Relaxed structures: BaSi2

Biaxial strain was applied to BaSi2 in the (11-20) plane. Positive strain is tensile. The atoms and the rest of the lattice relaxed, so that the only stress is the imposed one.

BaSi2 (P-3m1), relaxed in MS1 (VASP):
{"group": "P-3m1", "cell": {"a": 4.037, "c": 5.46}, "sites": [["Ba", "1a", 0, 0, 0], ["Si", "2d", "1/3", "2/3", 0.4315]]}

BaSi2 (P-3m1), -1.5% biaxial strain in the (11-20) plane, relaxed in r2SCAN (VASP):
{"group": "C2/m", "cell": {"a": 6.916, "b": 4.085, "c": 5.295, "beta": 90.0}, "sites": [["Ba", "2a", 0, 0, 0], ["Si", "4i", 0.1674, 0.5, 0.5614]]}

BaSi2 (P-3m1), -1.5% biaxial strain in the (11-20) plane, relaxed in PBEsol (VASP):
{"group": "C2/m", "cell": {"a": 6.886, "b": 4.075, "c": 5.118, "beta": 90.0}, "sites": [["Ba", "2a", 0, 0, 0], ["Si", "4i", 0.1678, 0.5, 0.5555]]}

BaSi2 (P-3m1), -1.5% biaxial strain in the (11-20) plane, relaxed in MS1 (VASP):
{"group": "C2/m", "cell": {"a": 6.887, "b": 4.064, "c": 5.378, "beta": 90.0}, "sites": [["Ba", "2a", 0, 0, 0], ["Si", "4i", 0.1672, 0.5, 0.5673]]}

BaSi2 (P-3m1), -0.75% biaxial strain in the (11-20) plane, relaxed in r2SCAN (VASP):
{"group": "C2/m", "cell": {"a": 6.969, "b": 4.069, "c": 5.335, "beta": 90.0}, "sites": [["Ba", "2a", 0, 0, 0], ["Si", "4i", 0.167, 0.5, 0.5626]]}

BaSi2 (P-3m1), -0.75% biaxial strain in the (11-20) plane, relaxed in PBEsol (VASP):
{"group": "C2/m", "cell": {"a": 6.939, "b": 4.055, "c": 5.157, "beta": 90.0}, "sites": [["Ba", "2a", 0, 0, 0], ["Si", "4i", 0.1672, 0.5, 0.5573]]}

BaSi2 (P-3m1), -0.75% biaxial strain in the (11-20) plane, relaxed in MS1 (VASP):
{"group": "C2/m", "cell": {"a": 6.939, "b": 4.05, "c": 5.419, "beta": 90.0}, "sites": [["Ba", "2a", 0, 0, 0], ["Si", "4i", 0.1669, 0.5, 0.568]]}

BaSi2 (P-3m1), +0.75% biaxial strain in the (11-20) plane, relaxed in r2SCAN (VASP):
{"group": "C2/m", "cell": {"a": 7.074, "b": 4.039, "c": 5.416, "beta": 90.0}, "sites": [["Ba", "2a", 0, 0, 0], ["Si", "4i", 0.1664, 0.5, 0.5646]]}

BaSi2 (P-3m1), +0.75% biaxial strain in the (11-20) plane, relaxed in PBEsol (VASP):
{"group": "C2/m", "cell": {"a": 7.044, "b": 4.02, "c": 5.235, "beta": 90.0}, "sites": [["Ba", "2a", 0, 0, 0], ["Si", "4i", 0.1663, 0.5, 0.56]]}

BaSi2 (P-3m1), +0.75% biaxial strain in the (11-20) plane, relaxed in MS1 (VASP):
{"group": "C2/m", "cell": {"a": 7.044, "b": 4.024, "c": 5.501, "beta": 90.0}, "sites": [["Ba", "2a", 0, 0, 0], ["Si", "4i", 0.1665, 0.5, 0.569]]}

BaSi2 (P-3m1), +1.5% biaxial strain in the (11-20) plane, relaxed in r2SCAN (VASP):
{"group": "C2/m", "cell": {"a": 7.126, "b": 4.026, "c": 5.456, "beta": 90.0}, "sites": [["Ba", "2a", 0, 0, 0], ["Si", "4i", 0.1662, 0.5, 0.5653]]}

BaSi2 (P-3m1), +1.5% biaxial strain in the (11-20) plane, relaxed in PBEsol (VASP):
{"group": "C2/m", "cell": {"a": 7.096, "b": 4.005, "c": 5.274, "beta": 90.0}, "sites": [["Ba", "2a", 0, 0, 0], ["Si", "4i", 0.1659, 0.5, 0.561]]}

BaSi2 (P-3m1), +1.5% biaxial strain in the (11-20) plane, relaxed in MS1 (VASP):
{"group": "C2/m", "cell": {"a": 7.097, "b": 4.013, "c": 5.542, "beta": 90.0}, "sites": [["Ba", "2a", 0, 0, 0], ["Si", "4i", 0.1664, 0.5, 0.5693]]}

BaSi2 (P-3m1), +1.5% biaxial strain in the (11-20) plane, other dimensions held, relaxed in r2SCAN (VASP):
{"group": "C2/m", "cell": {"a": 7.126, "b": 4.054, "c": 5.456, "beta": 90.0}, "sites": [["Ba", "2a", 0, 0, 0], ["Si", "4i", 0.1664, 0.5, 0.5656]]}

BaSi2 (P-3m1), +1.5% biaxial strain in the (11-20) plane, other dimensions held, relaxed in PBEsol (VASP):
{"group": "C2/m", "cell": {"a": 7.096, "b": 4.036, "c": 5.274, "beta": 90.0}, "sites": [["Ba", "2a", 0, 0, 0], ["Si", "4i", 0.1662, 0.5, 0.5611]]}

BaSi2 (P-3m1), +1.5% biaxial strain in the (11-20) plane, other dimensions held, relaxed in MS1 (VASP):
{"group": "C2/m", "cell": {"a": 7.097, "b": 4.037, "c": 5.542, "beta": 90.0}, "sites": [["Ba", "2a", 0, 0, 0], ["Si", "4i", 0.1665, 0.5, 0.5695]]}
